Relaxed structures: SrCuO2

A uniaxial stress strained SrCuO2 along [001]. Positive strain is tensile. The atoms and the rest of the lattice relaxed, so that the only stress is the imposed one.

SrCuO2 (P4/mmm), relaxed in r2SCAN (our DFT code):
{"group": "P4/mmm", "cell": {"a": 3.906, "c": 3.449}, "sites": [["Cu", "1d", 0.5, 0.5, 0.5], ["O", "2e", 0, 0.5, 0.5], ["Sr", "1a", 0, 0, 0]]}

SrCuO2 (P4/mmm), relaxed in rMS-RPBEl (VASP):
{"group": "P4/mmm", "cell": {"a": 3.961, "c": 3.505}, "sites": [["Cu", "1d", 0.5, 0.5, 0.5], ["O", "2e", 0, 0.5, 0.5], ["Sr", "1a", 0, 0, 0]]}

SrCuO2 (P4/mmm), relaxed in HISS (our DFT code):
{"group": "P4/mmm", "cell": {"a": 3.9, "c": 3.423}, "sites": [["Cu", "1d", 0.5, 0.5, 0.5], ["O", "2e", 0, 0.5, 0.5], ["Sr", "1a", 0, 0, 0]]}

SrCuO2 (P4/mmm), relaxed in HSE06 (our DFT code):
{"group": "P4/mmm", "cell": {"a": 3.916, "c": 3.439}, "sites": [["Cu", "1d", 0.5, 0.5, 0.5], ["O", "2e", 0, 0.5, 0.5], ["Sr", "1a", 0, 0, 0]]}

SrCuO2 (P4/mmm), -1.5% uniaxial strain along [001], relaxed in r2SCAN (our DFT code):
{"group": "P4/mmm", "cell": {"a": 3.914, "c": 3.397}, "sites": [["Cu", "1d", 0.5, 0.5, 0.5], ["O", "2e", 0, 0.5, 0.5], ["Sr", "1a", 0, 0, 0]]}

SrCuO2 (P4/mmm), -1.5% uniaxial strain along [001], relaxed in PBEsol (VASP):
{"group": "P4/mmm", "cell": {"a": 3.901, "c": 3.382}, "sites": [["Cu", "1d", 0.5, 0.5, 0.5], ["O", "2e", 0, 0.5, 0.5], ["Sr", "1a", 0, 0, 0]]}

SrCuO2 (P4/mmm), -1.5% uniaxial strain along [001], relaxed in rMS-RPBEl (VASP):
{"group": "P4/mmm", "cell": {"a": 3.968, "c": 3.453}, "sites": [["Cu", "1d", 0.5, 0.5, 0.5], ["O", "2e", 0, 0.5, 0.5], ["Sr", "1a", 0, 0, 0]]}

SrCuO2 (P4/mmm), -1.5% uniaxial strain along [001], relaxed in HISS (our DFT code):
{"group": "P4/mmm", "cell": {"a": 3.907, "c": 3.371}, "sites": [["Cu", "1d", 0.5, 0.5, 0.5], ["O", "2e", 0, 0.5, 0.5], ["Sr", "1a", 0, 0, 0]]}

SrCuO2 (P4/mmm), -1.5% uniaxial strain along [001], relaxed in HSE06 (our DFT code):
{"group": "P4/mmm", "cell": {"a": 3.923, "c": 3.388}, "sites": [["Cu", "1d", 0.5, 0.5, 0.5], ["O", "2e", 0, 0.5, 0.5], ["Sr", "1a", 0, 0, 0]]}

SrCuO2 (P4/mmm), -0.75% uniaxial strain along [001], relaxed in r2SCAN (our DFT code):
{"group": "P4/mmm", "cell": {"a": 3.91, "c": 3.423}, "sites": [["Cu", "1d", 0.5, 0.5, 0.5], ["O", "2e", 0, 0.5, 0.5], ["Sr", "1a", 0, 0, 0]]}

SrCuO2 (P4/mmm), -0.75% uniaxial strain along [001], relaxed in PBEsol (VASP):
{"group": "P4/mmm", "cell": {"a": 3.897, "c": 3.408}, "sites": [["Cu", "1d", 0.5, 0.5, 0.5], ["O", "2e", 0, 0.5, 0.5], ["Sr", "1a", 0, 0, 0]]}

SrCuO2 (P4/mmm), -0.75% uniaxial strain along [001], relaxed in rMS-RPBEl (VASP):
{"group": "P4/mmm", "cell": {"a": 3.964, "c": 3.479}, "sites": [["Cu", "1d", 0.5, 0.5, 0.5], ["O", "2e", 0, 0.5, 0.5], ["Sr", "1a", 0, 0, 0]]}

SrCuO2 (P4/mmm), -0.75% uniaxial strain along [001], relaxed in HISS (our DFT code):
{"group": "P4/mmm", "cell": {"a": 3.903, "c": 3.397}, "sites": [["Cu", "1d", 0.5, 0.5, 0.5], ["O", "2e", 0, 0.5, 0.5], ["Sr", "1a", 0, 0, 0]]}

SrCuO2 (P4/mmm), -0.75% uniaxial strain along [001], relaxed in HSE06 (our DFT code):
{"group": "P4/mmm", "cell": {"a": 3.92, "c": 3.414}, "sites": [["Cu", "1d", 0.5, 0.5, 0.5], ["O", "2e", 0, 0.5, 0.5], ["Sr", "1a", 0, 0, 0]]}

SrCuO2 (P4/mmm), +0.75% uniaxial strain along [001], relaxed in r2SCAN (our DFT code):
{"group": "P4/mmm", "cell": {"a": 3.903, "c": 3.474}, "sites": [["Cu", "1d", 0.5, 0.5, 0.5], ["O", "2e", 0, 0.5, 0.5], ["Sr", "1a", 0, 0, 0]]}

SrCuO2 (P4/mmm), +0.75% uniaxial strain along [001], relaxed in PBEsol (VASP):
{"group": "P4/mmm", "cell": {"a": 3.89, "c": 3.459}, "sites": [["Cu", "1d", 0.5, 0.5, 0.5], ["O", "2e", 0, 0.5, 0.5], ["Sr", "1a", 0, 0, 0]]}

SrCuO2 (P4/mmm), +0.75% uniaxial strain along [001], relaxed in rMS-RPBEl (VASP):
{"group": "P4/mmm", "cell": {"a": 3.957, "c": 3.532}, "sites": [["Cu", "1d", 0.5, 0.5, 0.5], ["O", "2e", 0, 0.5, 0.5], ["Sr", "1a", 0, 0, 0]]}

SrCuO2 (P4/mmm), +0.75% uniaxial strain along [001], relaxed in HISS (our DFT code):
{"group": "P4/mmm", "cell": {"a": 3.897, "c": 3.448}, "sites": [["Cu", "1d", 0.5, 0.5, 0.5], ["O", "2e", 0, 0.5, 0.5], ["Sr", "1a", 0, 0, 0]]}

SrCuO2 (P4/mmm), +0.75% uniaxial strain along [001], relaxed in HSE06 (our DFT code):
{"group": "P4/mmm", "cell": {"a": 3.913, "c": 3.465}, "sites": [["Cu", "1d", 0.5, 0.5, 0.5], ["O", "2e", 0, 0.5, 0.5], ["Sr", "1a", 0, 0, 0]]}

SrCuO2 (P4/mmm), +1.5% uniaxial strain along [001], relaxed in r2SCAN (our DFT code):
{"group": "P4/mmm", "cell": {"a": 3.899, "c": 3.5}, "sites": [["Cu", "1d", 0.5, 0.5, 0.5], ["O", "2e", 0, 0.5, 0.5], ["Sr", "1a", 0, 0, 0]]}

SrCuO2 (P4/mmm), +1.5% uniaxial strain along [001], relaxed in PBEsol (VASP):
{"group": "P4/mmm", "cell": {"a": 3.887, "c": 3.485}, "sites": [["Cu", "1d", 0.5, 0.5, 0.5], ["O", "2e", 0, 0.5, 0.5], ["Sr", "1a", 0, 0, 0]]}

SrCuO2 (P4/mmm), +1.5% uniaxial strain along [001], relaxed in rMS-RPBEl (VASP):
{"group": "P4/mmm", "cell": {"a": 3.954, "c": 3.558}, "sites": [["Cu", "1d", 0.5, 0.5, 0.5], ["O", "2e", 0, 0.5, 0.5], ["Sr", "1a", 0, 0, 0]]}

SrCuO2 (P4/mmm), +1.5% uniaxial strain along [001], relaxed in HISS (our DFT code):
{"group": "P4/mmm", "cell": {"a": 3.894, "c": 3.474}, "sites": [["Cu", "1d", 0.5, 0.5, 0.5], ["O", "2e", 0, 0.5, 0.5], ["Sr", "1a", 0, 0, 0]]}

SrCuO2 (P4/mmm), +1.5% uniaxial strain along [001], relaxed in HSE06 (our DFT code):
{"group": "P4/mmm", "cell": {"a": 3.91, "c": 3.491}, "sites": [["Cu", "1d", 0.5, 0.5, 0.5], ["O", "2e", 0, 0.5, 0.5], ["Sr", "1a", 0, 0, 0]]}

SrCuO2 (P4/mmm), +1.5% uniaxial strain along [001], other dimensions held, relaxed in r2SCAN (our DFT code):
{"group": "P4/mmm", "cell": {"a": 3.906, "c": 3.5}, "sites": [["Cu", "1d", 0.5, 0.5, 0.5], ["O", "2e", 0, 0.5, 0.5], ["Sr", "1a", 0, 0, 0]]}

SrCuO2 (P4/mmm), +1.5% uniaxial strain along [001], other dimensions held, relaxed in PBEsol (VASP):
{"group": "P4/mmm", "cell": {"a": 3.894, "c": 3.485}, "sites": [["Cu", "1d", 0.5, 0.5, 0.5], ["O", "2e", 0, 0.5, 0.5], ["Sr", "1a", 0, 0, 0]]}

SrCuO2 (P4/mmm), +1.5% uniaxial strain along [001], other dimensions held, relaxed in rMS-RPBEl (VASP):
{"group": "P4/mmm", "cell": {"a": 3.961, "c": 3.558}, "sites": [["Cu", "1d", 0.5, 0.5, 0.5], ["O", "2e", 0, 0.5, 0.5], ["Sr", "1a", 0, 0, 0]]}

SrCuO2 (P4/mmm), +1.5% uniaxial strain along [001], other dimensions held, relaxed in HISS (our DFT code):
{"group": "P4/mmm", "cell": {"a": 3.9, "c": 3.474}, "sites": [["Cu", "1d", 0.5, 0.5, 0.5], ["O", "2e", 0, 0.5, 0.5], ["Sr", "1a", 0, 0, 0]]}

SrCuO2 (P4/mmm), +1.5% uniaxial strain along [001], other dimensions held, relaxed in HSE06 (our DFT code):
{"group": "P4/mmm", "cell": {"a": 3.916, "c": 3.491}, "sites": [["Cu", "1d", 0.5, 0.5, 0.5], ["O", "2e", 0, 0.5, 0.5], ["Sr", "1a", 0, 0, 0]]}
